Relaxed structures: TaNb3P4

In TaNb3P4, one Nb atom in 9 (site 1 of 3) was replaced by Hf or W. All runs used one cell of 24 atoms, in which the atoms and the lattice relaxed.

TaNb3P4 (P1), relaxed in PBE (GPAW):
24
Lattice="-1.8716 3.3396 6.4164 -5.9608 -5.01 0.0011 5.96 -5.0091 -0.0012" pbc="T T T"
P 0.905 -6.679 0.264
P -5.056 -5.01 0.265
P 0.905 -3.339 0.264
Nb -3.217 -6.68 0.803
Nb 2.743 -5.01 0.802
Nb -3.217 -3.34 0.803
Nb -0.469 -8.349 1.601
Nb -0.469 -5.009 1.601
Nb -0.469 -1.67 1.601
P -2.772 -5.01 2.671
P 3.188 -3.34 2.67
P -2.772 -1.67 2.671
P -0.027 -6.679 3.473
P -0.027 -3.34 3.473
P -0.026 0 3.473
Ta 1.811 -5.01 4.01
Ta -4.149 -3.34 4.011
Ta 1.812 -1.67 4.01
Nb -1.405 -5.009 4.814
Nb -1.405 -1.67 4.814
Nb -1.405 1.67 4.814
P -3.71 -5.01 5.881
P 2.251 -3.34 5.88
P -3.71 -1.67 5.881

Hf substituting for Nb (site 1 of 3) in TaNb3P4 (P1), 1 in 9, relaxed in PBE (GPAW):
24
Lattice="-1.8746 3.3483 6.4347 -5.9872 -5.0258 -0.0024 5.9871 -5.0258 0.0059" pbc="T T T"
P 0.933 -6.674 0.243
P -5.055 -5.05 0.237
P 0.912 -3.353 0.271
Nb -3.244 -6.698 0.803
Nb 2.747 -5.031 0.802
Nb -3.226 -3.35 0.802
Hf -0.463 -8.376 1.608
Nb -0.469 -5.033 1.611
Nb -0.469 -1.669 1.608
P -2.785 -5.028 2.675
P 3.183 -3.355 2.704
P -2.782 -1.672 2.675
P -0.015 -6.68 3.518
P -0.029 -3.351 3.483
P -0.017 -0.024 3.513
Ta 1.811 -5.023 4.038
Ta -4.165 -3.349 4.02
Ta 1.813 -1.683 4.023
Nb -1.407 -5.02 4.823
Nb -1.404 -1.676 4.827
Nb -1.406 1.664 4.831
P -3.728 -5.027 5.869
P 2.268 -3.347 5.908
P -3.718 -1.683 5.904

W substituting for Nb (site 1 of 3) in TaNb3P4 (P1), 1 in 9, relaxed in PBE (GPAW):
24
Lattice="-1.8655 3.3411 6.3949 -5.925 -5.0122 0.0059 5.9239 -5.0109 -0.0062" pbc="T T T"
P 0.885 -6.7 0.278
P -5.038 -4.996 0.284
P 0.9 -3.339 0.265
Nb -3.19 -6.682 0.809
Nb 2.734 -5.011 0.803
Nb -3.207 -3.343 0.806
W -0.472 -8.354 1.594
Nb -0.468 -5.009 1.591
Nb -0.47 -1.67 1.594
P 3.181 -3.339 2.645
P -2.755 -5.007 2.667
P -2.756 -1.678 2.666
P -0.033 -6.698 3.44
P -0.033 0.016 3.446
P -0.024 -3.34 3.457
Ta 1.803 -5.016 3.982
Ta -4.129 -3.342 4.002
Ta 1.809 -1.665 3.993
Nb -1.398 -5.015 4.798
Nb -1.405 -1.672 4.8
Nb -1.401 1.677 4.801
P -3.689 -5.013 5.882
P 2.228 -3.348 5.853
P -3.699 -1.664 5.858
